Tetragonal CaCo2SiGa from first principles

This crystal was derived from CaCo2SiGe (I4mm) by replacing Ge by Sb, then replacing Sb by Ga.

Method
The geometry is from r2SCAN (500 eV cutoff) under symmetry constraints. Values from the hybrid HSE06, PBEsol and the machine-learned potential MACE-MPA-0 follow a separate relaxation.

Computing times, on virtual CPUs of a shared Intel Xeon server
Method | k-points | One run
r2SCAN | 9×9×9 | 2.2 min on 1 CPU
PBEsol | 9×9×9 | 92 s on 1 CPU
r2SCAN+rVV10 | 9×9×9 | 93 s on 1 CPU
HSE06 | 7×7×7 | 4.5 min on 2 CPUs
HISS | 7×7×7 | 5.1 min on 2 CPUs
MACE-MPA-0 | n/a | under 1 s on 1 CPU
PBEsol+DMFT (w2dynamics) | 12×12×12 | not given
One run is the wall time to compute the 5-atom cell from scratch, at fixed geometry with those k-points, plus any analysis of its bands, orbitals and charges, which differs between methods. DMFT's k-points and times are for primitive cells, which can have fewer atoms, and one run covers its bands and all the iterations of its loop.

The properties listed below are for a state with no moment on Co. HSE06 tends to make a metal's bands too wide and its moments too large, so a GGA is often nearer to measurement. The density of states is a broadened average over interpolated bands, and can be 20% or more from the value at the Fermi level itself.

Properties
Property | r2SCAN | HSE06 | PBEsol | MACE-MPA-0
Formation energy (eV/atom) | −0.387 | −0.229 | −0.488 | −0.452
Volume per atom (Å³) | 15.56 | 15.61 | 15.27 | 15.91
Bulk modulus (GPa) | n/a | n/a | 107 | 85
Density of states at E_F (states/eV per atom) | 0.52 | 0.30 | 0.55 | n/a
Shear modulus (GPa) | n/a | n/a | 59 | 45
Debye temperature from elasticity (K) | n/a | n/a | 434 | 383
Highest phonon at Γ (cm⁻¹) | 414 | 424 | 416 | 322

It has no band gap in r2SCAN. It has none in HSE06 or HISS either. Dynamical mean-field theory (PBEsol+DMFT in w2dynamics; U = 7.3 eV and J = 0.88 eV on Co d) describes the paramagnet at 600 K. Such results depend on U and J. The paramagnet is a Fermi liquid. It has a mass enhancement of 1.3 and no large unscreened d moment.

Stability
At 0 K, r2SCAN finds no imaginary vibration at the zone centre.

Structure
The crystal is tetragonal (I4mm). Its primitive cell in extended XYZ format, in Å:
5
Lattice="0.0003 -3.945 0 3.945 0.0003 0 -1.9724 -1.9727 4.9984" pbc="T T T"
Si 1.973 -1.972 1.398
Ca 0 -3.945 0.009
Co 1.973 -3.945 2.425
Co 0 -1.973 2.425
Ga 0 -3.945 3.692